Monoclinic Ir2P3N from first principles

This crystal was derived from IrN2 (P21/c) by replacing 75% of the N by P in an ordered pattern.

Method
We optimised the atoms and lattice with plane-wave HSE06 in VASP, keeping the symmetry. For comparison we relaxed it with r2SCAN (VASP) and the machine-learned potential SevenNet-l3i5.

Computing times, on virtual CPUs of a shared Intel Xeon server
Method | k-points | One run
HSE06 (VASP) | 3×3×3 | 7.3 min on 16 CPUs
r2SCAN (VASP) | 6×5×5 | 3.3 min on 2 CPUs
TPSS (VASP) | 6×5×5 | 9.9 min on 1 CPU
CAM-B3LYP (VASP) | 3×3×3 | 6.2 min on 12 CPUs
SevenNet-l3i5 | n/a | under 1 s on 1 CPU
One run is the wall time to compute the 12-atom cell from scratch, at fixed geometry with those k-points, plus any analysis of its bands, orbitals and charges, which differs between methods. Semilocal runs correct the energies, forces and stresses of HSE06 (VASP) for a coarse k-mesh, and a single run's time leaves them out.

Spin-orbit coupling is left out of the properties listed below, though the crystal holds Ir. The formation energy's elemental references include orthorhombic P. The HSE06 k-mesh is coarse, which can put its gap about 0.05 eV off.

Structure
data_Ir2P3N
_symmetry_space_group_name_H-M 'P21'
_symmetry_Int_Tables_number 4
_cell_length_a 5.507
_cell_length_b 5.611
_cell_length_c 5.651
_cell_angle_alpha 90
_cell_angle_beta 110.26
_cell_angle_gamma 90
loop_
_atom_site_label
_atom_site_fract_x
_atom_site_fract_y
_atom_site_fract_z
P1 0.1856 0.5981 0.0453
P2 0.1698 0.8783 0.5604
P3 0.342 0.1192 0.3777
N1 0.3268 0.4061 0.8952
Ir1 0.2292 0.5002 0.456
Ir2 0.7629 0.498 0.0371

Stability
At 0 K, SevenNet-l3i5 finds no imaginary vibration at the zone centre. Its HSE06 energy of mixing from IrN2 and IrP2 in the P21/c structure is +159 meV/atom.

Properties
Band gap (eV): HSE06 gives 1.10, r2SCAN gives 0.49
Formation energy (eV/atom): HSE06 gives −0.440, r2SCAN gives −0.419, SevenNet-l3i5 gives −0.330
Volume per atom (Å³): HSE06 gives 13.65, r2SCAN gives 13.92, SevenNet-l3i5 gives 14.50
Bulk modulus (GPa): SevenNet-l3i5 gives 158

In HSE06 the gap is indirect; the conduction edge is mainly Ir d. CAM-B3LYP typically makes a semiconductor's gap 2.5 eV too wide. The hybrid CAM-B3LYP in the program VASP disagrees on the band gap, giving 3.76 eV.